Relaxed structures: CdCr2O4

In CdCr2O4, the spins of the Cr atoms were started parallel, alternating in sign from one plane of Cr to the next, or absent. The atoms, the lattice and the sizes of the moments relaxed in each state.

CdCr2O4 (Fd-3m), spins ferromagnetic, relaxed in r2SCAN (VASP):
{"group": "Fd-3m", "origin": 2, "cell": {"a": 8.637}, "sites": [["Cd", "8a", 0.125, 0.125, 0.125], ["Cr", "16d", 0, 0, 0.5], ["O", "32e", 0.0187, 0.0187, 0.7313]]}

CdCr2O4 (started in Fd-3m), spins alternating (001) planes, relaxed in r2SCAN (VASP):
{"group": "I4_1/amd", "origin": 2, "cell": {"a": 6.125, "c": 8.562}, "sites": [["Cd", "4b", 0, 0.25, 0.375], ["Cr", "8c", 0, 0, 0], ["O", "16h", 0, 0.0389, 0.7668]]}

CdCr2O4 (Fd-3m), no spin, relaxed in r2SCAN (VASP):
{"group": "Fd-3m", "origin": 2, "cell": {"a": 8.522}, "sites": [["Cd", "8a", 0.125, 0.125, 0.125], ["Cr", "16d", 0, 0, 0.5], ["O", "32e", 0.0187, 0.0187, 0.7313]]}
